Relaxed structures: Zr5In

Films of Zr5In with (100) faces were cut to different thicknesses. Each has the bulk's composition, and bare surfaces. The in-plane lattice was held at the bulk's, and all atoms relaxed.

Zr5In (Cmmm), relaxed in r2SCAN+D3(BJ):
{"group": "Cmmm", "cell": {"a": 4.445, "b": 13.689, "c": 4.409}, "sites": [["In", "2c", 0, 0.5, 0.5], ["Zr", "2a", 0, 0, 0], ["Zr", "4i", 0, 0.3341, 0], ["Zr", "4j", 0, 0.1659, 0.5]]}

The (100) surface of Zr5In (Cmmm), 4.4 Å film, relaxed in r2SCAN:
12
Lattice="13.7686 0 0 0 4.4355 0 0 0 15.2041" pbc="T T F"
In 0 2.218 6.512
Zr 2.199 0 6.563
Zr 6.884 0 6.65
Zr 11.569 0 6.563
Zr 4.546 2.218 6.612
Zr 9.223 2.218 6.612
Zr 0 0 8.555
Zr 4.685 0 8.642
Zr 9.083 0 8.642
Zr 2.339 2.218 8.592
Zr 11.43 2.218 8.592
In 6.884 2.218 8.692

The (100) surface of Zr5In (Cmmm), 4.4 Å film, relaxed in PBEsol:
12
Lattice="13.6135 0 0 0 4.3717 0 0 0 15.2041" pbc="T T F"
Zr 2.194 0 6.549
Zr 11.42 0 6.549
In 0 2.186 6.468
Zr 4.499 2.186 6.632
Zr 9.114 2.186 6.632
Zr 6.807 0 6.695
Zr 0 0 8.51
Zr 2.308 2.186 8.573
Zr 11.306 2.186 8.573
Zr 4.613 0 8.655
Zr 9 0 8.655
In 6.807 2.186 8.736

The (100) surface of Zr5In (Cmmm), 6.6 Å film, relaxed in r2SCAN:
18
Lattice="13.7686 0 0 0 4.4355 0 0 0 17.4083" pbc="T T F"
Zr 6.884 0 6.493
In 0 2.218 6.46
Zr 2.18 0 6.564
Zr 11.589 0 6.564
Zr 4.587 2.218 6.646
Zr 9.181 2.218 6.646
Zr 0 0 8.704
Zr 4.697 0 8.704
Zr 9.071 0 8.704
Zr 2.354 2.218 8.704
In 6.884 2.218 8.704
Zr 11.414 2.218 8.704
Zr 2.18 0 10.844
Zr 11.589 0 10.844
Zr 4.587 2.218 10.762
Zr 9.181 2.218 10.762
Zr 6.884 0 10.915
In 0 2.218 10.948

The (100) surface of Zr5In (Cmmm), 6.6 Å film, relaxed in PBEsol:
18
Lattice="13.6135 0 0 0 4.3717 0 0 0 17.4083" pbc="T T F"
Zr 6.807 0 6.542
In 0 2.186 6.465
Zr 2.168 0 6.602
Zr 11.446 0 6.602
Zr 4.528 2.186 6.671
Zr 9.085 2.186 6.671
Zr 0 0 8.704
Zr 4.654 0 8.704
Zr 8.96 0 8.704
Zr 2.317 2.186 8.704
In 6.807 2.186 8.704
Zr 11.297 2.186 8.704
Zr 4.528 2.186 10.738
Zr 9.085 2.186 10.738
Zr 2.168 0 10.806
Zr 11.446 0 10.806
Zr 6.807 0 10.867
In 0 2.186 10.943

The (100) surface of Zr5In (Cmmm), 8.8 Å film, relaxed in r2SCAN:
24
Lattice="13.7686 0 0 0 4.4355 0 0 0 19.6124" pbc="T T F"
In 0 2.218 6.342
Zr 2.164 0 6.453
Zr 11.605 0 6.453
Zr 6.884 0 6.607
Zr 4.607 2.218 6.606
Zr 9.162 2.218 6.606
Zr 0 0 8.564
Zr 2.281 2.218 8.576
Zr 11.488 2.218 8.576
Zr 4.559 0 8.65
Zr 9.21 0 8.65
In 6.884 2.218 8.749
In 0 2.218 10.863
Zr 2.326 0 10.962
Zr 6.884 0 11.048
Zr 11.443 0 10.962
Zr 4.604 2.218 11.037
Zr 9.165 2.218 11.037
Zr 0 0 13.006
Zr 2.277 2.218 13.006
Zr 11.491 2.218 13.006
Zr 4.72 0 13.159
Zr 9.048 0 13.159
In 6.884 2.218 13.27

The (100) surface of Zr5In (Cmmm), 8.8 Å film, relaxed in PBEsol:
24
Lattice="13.6135 0 0 0 4.3717 0 0 0 19.6124" pbc="T T F"
In 0 2.186 6.356
Zr 2.164 0 6.499
Zr 11.45 0 6.499
Zr 6.807 0 6.643
Zr 4.54 2.186 6.654
Zr 9.073 2.186 6.654
Zr 0 0 8.561
Zr 2.254 2.186 8.589
Zr 11.359 2.186 8.589
Zr 4.549 0 8.698
Zr 9.065 0 8.698
In 6.807 2.186 8.77
In 0 2.186 10.843
Zr 2.258 0 10.914
Zr 11.356 0 10.914
Zr 4.552 2.186 11.023
Zr 9.061 2.186 11.023
Zr 6.807 0 11.052
Zr 0 0 12.969
Zr 2.267 2.186 12.958
Zr 11.347 2.186 12.958
Zr 4.643 0 13.114
Zr 8.971 0 13.114
In 6.807 2.186 13.257

The (100) surface of Zr5In (Cmmm), 8.8 Å film, relaxed in r2SCAN+D3(BJ):
24
Lattice="13.6896 0 0 0 4.4095 0 0 0 19.6124" pbc="T T F"
In 0 2.205 6.337
Zr 2.158 0 6.444
Zr 11.531 0 6.444
Zr 6.845 0 6.599
Zr 4.582 2.205 6.603
Zr 9.107 2.205 6.603
Zr 0 0 8.562
Zr 2.266 2.205 8.574
Zr 11.423 2.205 8.574
Zr 4.537 0 8.656
Zr 9.152 0 8.656
In 6.845 2.205 8.752
In 0 2.205 10.861
Zr 2.307 0 10.956
Zr 11.382 0 10.956
Zr 4.578 2.205 11.039
Zr 9.111 2.205 11.039
Zr 6.845 0 11.05
Zr 0 0 13.013
Zr 2.263 2.205 13.01
Zr 11.427 2.205 13.01
Zr 4.687 0 13.168
Zr 9.003 0 13.168
In 6.845 2.205 13.275
